Computed properties of V2Sn2S3Se5 (P3m1)

This crystal was derived from Ti2Sn2S3Se5 (P3m1; itself made from SnSe2 by substitution) by replacing Ti by V.

We optimised the atoms and lattice with plane-wave rev-vdW-DF2 in VASP, keeping the symmetry. We then ran r2SCAN+D3(BJ) (GPAW) and HLE17 (VASP) on the result.

Computing times, on virtual CPUs of a shared Intel Xeon server
Method | k-points | One run
rev-vdW-DF2 (VASP) | 10×10×1 | not given
r2SCAN+D3(BJ) (GPAW) | 10×10×1 | 30 min on 8 CPUs
HLE17 (VASP) | 10×10×1 | not given
PBEsol+DMFT (w2dynamics) | 10×10×2 | not given
One run is the wall time to compute the 12-atom cell from scratch, at fixed geometry with those k-points, plus any analysis of its bands, orbitals and charges, which differs between methods. DMFT's k-points and times are for primitive cells, which can have fewer atoms, and one run covers its bands and all the iterations of its loop.

A machine-learned potential finds that this structure, once disturbed, distorts and gains at least 9 meV per atom. The formation energy's elemental references include the S8 molecule. HLE17 is the meta-GGA TPSS with its exchange raised by a quarter and its correlation halved, for band gaps. The density of states is a broadened average over interpolated bands, and can be 20% or more from the value at the Fermi level itself. The spins were started parallel, and another order may lie lower.

Trigonal, P3m1 (No. 156), with a = 3.605 Å, c = 23.448 Å
S 1b (1/3, 2/3, 0.0493), 1c (2/3, 1/3, 0.4435), 1b (1/3, 2/3, 0.5727)
V 1a (0, 0, 0.9981), 1a (0, 0, 0.7551)
Se 1c (2/3, 1/3, 0.1711), 1b (1/3, 2/3, 0.3149), 1c (2/3, 1/3, 0.6934), 1c (2/3, 1/3, 0.9334), 1b (1/3, 2/3, 0.8174)
Sn 1a (0, 0, 0.2429), 1a (0, 0, 0.5081)

Property | Method and value
Formation energy (eV/atom) | rev-vdW-DF2 gives −0.531
Spin moment per atom (μB) | rev-vdW-DF2 gives 0.18, r2SCAN+D3(BJ) gives 0.18, HLE17 gives 0.19
Volume per atom (Å³) | rev-vdW-DF2 gives 21.99
Density of states within 0.4 eV of E_F (states/eV per atom) | rev-vdW-DF2 gives 0.49, r2SCAN+D3(BJ) gives 0.41, HLE17 gives 0.40

It has no band gap in rev-vdW-DF2, and the states at the Fermi level are mainly V d. The hybrid HSE06+D3(BJ) in the program VASP has no result, as it failed a test of convergence. Dynamical mean-field theory (PBEsol+DMFT in w2dynamics; U = 4.9 eV and J = 0.64 eV on V d; a static U of 3 eV on S p and 3 eV on Se p) describes the paramagnet at 600 K. Such results depend on U and J, and some true Mott insulators stay metals. The paramagnet is a metal whose quasiparticles are damped, so its mass enhancement is rough. It has a mass enhancement of 2.0 and unscreened d moments of up to 1.2 μB.